Relaxed structures: HfZrCN

In HfZrCN, every Hf atom was replaced by Si, Nb or Mo. Each began in the structure of HfZrCN, and the atoms and the lattice relaxed within its symmetry.

HfZrCN (P4/mmm), relaxed in PBEsol (VASP):
{"group": "P4/mmm", "cell": {"a": 3.239, "c": 4.58}, "sites": [["C", "1a", 0, 0, 0], ["Hf", "1c", 0.5, 0.5, 0], ["N", "1d", 0.5, 0.5, 0.5], ["Zr", "1b", 0, 0, 0.5]]}

HfZrCN (P4/mmm), relaxed in AM05 (Quantum ESPRESSO):
{"group": "P4/mmm", "cell": {"a": 3.239, "c": 4.58}, "sites": [["C", "1a", 0, 0, 0], ["Hf", "1c", 0.5, 0.5, 0], ["N", "1d", 0.5, 0.5, 0.5], ["Zr", "1b", 0, 0, 0.5]]}

HfZrCN (P4/mmm), relaxed in r2SCAN (VASP):
{"group": "P4/mmm", "cell": {"a": 3.26, "c": 4.612}, "sites": [["C", "1a", 0, 0, 0], ["Hf", "1c", 0.5, 0.5, 0], ["N", "1d", 0.5, 0.5, 0.5], ["Zr", "1b", 0, 0, 0.5]]}

HfZrCN (P4/mmm), relaxed in PBE (CP2K):
{"group": "P4/mmm", "cell": {"a": 3.259, "c": 4.606}, "sites": [["C", "1a", 0, 0, 0], ["Hf", "1c", 0.5, 0.5, 0], ["N", "1d", 0.5, 0.5, 0.5], ["Zr", "1b", 0, 0, 0.5]]}

SiZrCN (P4/mmm), unstable to distortion according to a learned potential, relaxed in PBEsol (VASP):
{"group": "P4/mmm", "cell": {"a": 3.055, "c": 4.715}, "sites": [["C", "1a", 0, 0, 0], ["N", "1d", 0.5, 0.5, 0.5], ["Si", "1c", 0.5, 0.5, 0], ["Zr", "1b", 0, 0, 0.5]]}

SiZrCN (P4/mmm), unstable to distortion according to a learned potential, relaxed in AM05 (Quantum ESPRESSO):
{"group": "P4/mmm", "cell": {"a": 3.053, "c": 4.706}, "sites": [["C", "1a", 0, 0, 0], ["N", "1d", 0.5, 0.5, 0.5], ["Si", "1c", 0.5, 0.5, 0], ["Zr", "1b", 0, 0, 0.5]]}

SiZrCN (P4/mmm), unstable to distortion according to a learned potential, relaxed in r2SCAN (VASP):
{"group": "P4/mmm", "cell": {"a": 3.072, "c": 4.761}, "sites": [["C", "1a", 0, 0, 0], ["N", "1d", 0.5, 0.5, 0.5], ["Si", "1c", 0.5, 0.5, 0], ["Zr", "1b", 0, 0, 0.5]]}

SiZrCN (P4/mmm), unstable to distortion according to a learned potential, relaxed in PBE (CP2K):
{"group": "P4/mmm", "cell": {"a": 3.075, "c": 4.756}, "sites": [["C", "1a", 0, 0, 0], ["N", "1d", 0.5, 0.5, 0.5], ["Si", "1c", 0.5, 0.5, 0], ["Zr", "1b", 0, 0, 0.5]]}

NbZrCN (P4/mmm), relaxed in AM05 (Quantum ESPRESSO):
{"group": "P4/mmm", "cell": {"a": 3.173, "c": 4.531}, "sites": [["C", "1a", 0, 0, 0], ["N", "1d", 0.5, 0.5, 0.5], ["Nb", "1c", 0.5, 0.5, 0], ["Zr", "1b", 0, 0, 0.5]]}

MoZrCN (P4/mmm), unstable to distortion according to a learned potential, relaxed in PBEsol (VASP):
{"group": "P4/mmm", "cell": {"a": 3.118, "c": 4.542}, "sites": [["C", "1a", 0, 0, 0], ["Mo", "1c", 0.5, 0.5, 0], ["N", "1d", 0.5, 0.5, 0.5], ["Zr", "1b", 0, 0, 0.5]]}

MoZrCN (P4/mmm), unstable to distortion according to a learned potential, relaxed in AM05 (Quantum ESPRESSO):
{"group": "P4/mmm", "cell": {"a": 3.115, "c": 4.531}, "sites": [["C", "1a", 0, 0, 0], ["Mo", "1c", 0.5, 0.5, 0], ["N", "1d", 0.5, 0.5, 0.5], ["Zr", "1b", 0, 0, 0.5]]}

MoZrCN (P4/mmm), unstable to distortion according to a learned potential, relaxed in r2SCAN (VASP):
{"group": "P4/mmm", "cell": {"a": 3.137, "c": 4.599}, "sites": [["C", "1a", 0, 0, 0], ["Mo", "1c", 0.5, 0.5, 0], ["N", "1d", 0.5, 0.5, 0.5], ["Zr", "1b", 0, 0, 0.5]]}

MoZrCN (P4/mmm), unstable to distortion according to a learned potential, relaxed in PBE (CP2K):
{"group": "P4/mmm", "cell": {"a": 3.14, "c": 4.589}, "sites": [["C", "1a", 0, 0, 0], ["Mo", "1c", 0.5, 0.5, 0], ["N", "1d", 0.5, 0.5, 0.5], ["Zr", "1b", 0, 0, 0.5]]}

MoZrCN (P4/mmm), held on the lattice of HfZrCN, relaxed in PBEsol (VASP):
{"group": "P4/mmm", "cell": {"a": 3.239, "c": 4.58}, "sites": [["C", "1a", 0, 0, 0], ["Mo", "1c", 0.5, 0.5, 0], ["N", "1d", 0.5, 0.5, 0.5], ["Zr", "1b", 0, 0, 0.5]]}

MoZrCN (P4/mmm), held on the lattice of HfZrCN, relaxed in AM05 (Quantum ESPRESSO):
{"group": "P4/mmm", "cell": {"a": 3.239, "c": 4.58}, "sites": [["C", "1a", 0, 0, 0], ["Mo", "1c", 0.5, 0.5, 0], ["N", "1d", 0.5, 0.5, 0.5], ["Zr", "1b", 0, 0, 0.5]]}

MoZrCN (P4/mmm), held on the lattice of HfZrCN, relaxed in r2SCAN (VASP):
{"group": "P4/mmm", "cell": {"a": 3.26, "c": 4.612}, "sites": [["C", "1a", 0, 0, 0], ["Mo", "1c", 0.5, 0.5, 0], ["N", "1d", 0.5, 0.5, 0.5], ["Zr", "1b", 0, 0, 0.5]]}

MoZrCN (P4/mmm), held on the lattice of HfZrCN, relaxed in PBE (CP2K):
{"group": "P4/mmm", "cell": {"a": 3.259, "c": 4.606}, "sites": [["C", "1a", 0, 0, 0], ["Mo", "1c", 0.5, 0.5, 0], ["N", "1d", 0.5, 0.5, 0.5], ["Zr", "1b", 0, 0, 0.5]]}
